Computed properties of PbZn2SnS4 (Pmmm)

PbZn2SnS4 was built from PbCd2SnS4 (Pmmm; itself made from PbCdTe2 by substitution) by replacing Cd by Zn.

How was it computed?
r2SCAN: meta-GGA DFT (VASP), gave the structure
PBEsol: plane-wave DFT (GPAW), relaxed for itself
PET-MAD-S 1.6: machine-learned potential, relaxed for itself
optPBE-vdW: plane-wave DFT (VASP), relaxed for itself

Computing times, on virtual CPUs of a shared Intel Xeon server
Method | k-points | One run
r2SCAN (VASP) | 9×7×5 | not given
r2SCAN (GPAW) | 9×7×5 | 4.4 min on 8 CPUs
PBEsol (GPAW) | 9×7×5 | 3.2 min on 4 CPUs
optPBE-vdW (VASP) | 9×7×5 | not given
HSE06 (VASP) | 8×6×4 | not given
PET-MAD-S 1.6 | n/a | under 1 s on 1 CPU
One run is the wall time to compute the 8-atom cell from scratch, at fixed geometry with those k-points, plus any analysis of its bands, orbitals and charges, which differs between methods. HSE06 (VASP) takes its exact exchange from every second k-point along each axis.

A machine-learned potential finds that this structure, once disturbed, distorts and gains at least 159 meV per atom. The formation energy's elemental references include the S8 molecule. optPBE-vdW is a nonlocal van der Waals functional whose exchange was fitted to molecular dimers. The density of states is a broadened average over interpolated bands, and can be 20% or more from the value at the Fermi level itself.

What does the calculation predict?
Formation energy (eV/atom): r2SCAN gives −0.425, PBEsol gives −0.382, PET-MAD-S 1.6 gives −0.453, optPBE-vdW gives −0.487
Volume per atom (Å³): r2SCAN gives 21.02, PBEsol gives 20.35, PET-MAD-S 1.6 gives 21.21, optPBE-vdW gives 22.01
Density of states at E_F (states/eV per atom): r2SCAN gives 0.18, PBEsol gives 0.20, optPBE-vdW gives 0.21

It has no band gap in r2SCAN. It has none in HSE06 either.

What is known of its stability?
At 0 K, PET-MAD-S 1.6 finds it unstable, with imaginary vibration at the zone centre (down to 140i cm⁻¹).

Where are the atoms?
data_PbZn2SnS4
_symmetry_space_group_name_H-M 'Pmmm'
_symmetry_Int_Tables_number 47
_cell_length_a 3.895
_cell_length_b 5.505
_cell_length_c 7.842
_cell_angle_alpha 90
_cell_angle_beta 90
_cell_angle_gamma 90
loop_
_atom_site_label
_atom_site_fract_x
_atom_site_fract_y
_atom_site_fract_z
S1 0 0.5 0.2398
S2 0.5 0 0
S3 0.5 0 0.5
Zn1 0 0 0.2494
Sn1 0.5 0.5 0
Pb1 0.5 0.5 0.5